Relaxed structures: ScInN2

In ScInN2, every In atom was replaced by Al or Ga. Each began in the structure of ScInN2, and the atoms and the lattice relaxed within its symmetry.

ScInN2 (Pmn21), relaxed in PBEsol (our DFT code):
{"group": "Pmn2_1", "cell": {"a": 3.489, "b": 6.905, "c": 4.91}, "sites": [["In", "2a", 0, 0.8696, 0.9991], ["N", "2a", 0, 0.1312, 0.7585], ["N", "2a", 0, 0.6149, 0.7399], ["Sc", "2a", 0, 0.3781, 0.0025]]}

ScInN2 (Pmn21), relaxed in LDA (VASP):
{"group": "Pmn2_1", "cell": {"a": 3.464, "b": 6.848, "c": 4.872}, "sites": [["In", "2a", 0, 0.8694, 0.9997], ["N", "2a", 0, 0.1306, 0.7581], ["N", "2a", 0, 0.6154, 0.7399], ["Sc", "2a", 0, 0.378, 0.0023]]}

ScAlN2 (Pmn21), relaxed in r2SCAN (our DFT code):
{"group": "Pmn2_1", "cell": {"a": 3.253, "b": 6.716, "c": 4.501}, "sites": [["Al", "2a", 0, 0.8857, 0.9946], ["N", "2a", 0, 0.104, 0.7257], ["N", "2a", 0, 0.6401, 0.7816], ["Sc", "2a", 0, 0.3624, 0.9982]]}

ScAlN2 (Pmn21), relaxed in PBEsol (our DFT code):
{"group": "Pmn2_1", "cell": {"a": 3.249, "b": 6.703, "c": 4.487}, "sites": [["Al", "2a", 0, 0.8853, 0.9952], ["N", "2a", 0, 0.1054, 0.7272], ["N", "2a", 0, 0.639, 0.7798], ["Sc", "2a", 0, 0.3633, 0.9979]]}

ScGaN2 (Pmn21), relaxed in r2SCAN (our DFT code):
{"group": "Pmn2_1", "cell": {"a": 3.309, "b": 6.707, "c": 4.633}, "sites": [["Ga", "2a", 0, 0.8817, 0.9951], ["N", "2a", 0, 0.1106, 0.7313], ["N", "2a", 0, 0.6331, 0.7711], ["Sc", "2a", 0, 0.365, 0.0024]]}

ScGaN2 (Pmn21), relaxed in PBEsol (our DFT code):
{"group": "Pmn2_1", "cell": {"a": 3.299, "b": 6.686, "c": 4.619}, "sites": [["Ga", "2a", 0, 0.8814, 0.9957], ["N", "2a", 0, 0.1116, 0.7324], ["N", "2a", 0, 0.6323, 0.7698], ["Sc", "2a", 0, 0.3658, 0.0021]]}

ScGaN2 (Pmn21), relaxed in LDA (VASP):
{"group": "Pmn2_1", "cell": {"a": 3.271, "b": 6.646, "c": 4.573}, "sites": [["Ga", "2a", 0, 0.8816, 0.9962], ["N", "2a", 0, 0.1106, 0.732], ["N", "2a", 0, 0.6331, 0.7709], ["Sc", "2a", 0, 0.3656, 0.001]]}

ScGaN2 (Pmn21), held on the lattice of ScInN2, relaxed in r2SCAN (our DFT code):
{"group": "Pmn2_1", "cell": {"a": 3.502, "b": 6.94, "c": 4.933}, "sites": [["Ga", "2a", 0, 0.8813, 0.9919], ["N", "2a", 0, 0.1139, 0.7343], ["N", "2a", 0, 0.6322, 0.766], ["Sc", "2a", 0, 0.3669, 0.0078]]}

ScGaN2 (Pmn21), held on the lattice of ScInN2, relaxed in PBEsol (our DFT code):
{"group": "Pmn2_1", "cell": {"a": 3.489, "b": 6.905, "c": 4.91}, "sites": [["Ga", "2a", 0, 0.8809, 0.9929], ["N", "2a", 0, 0.115, 0.735], ["N", "2a", 0, 0.6311, 0.7647], ["Sc", "2a", 0, 0.368, 0.0074]]}
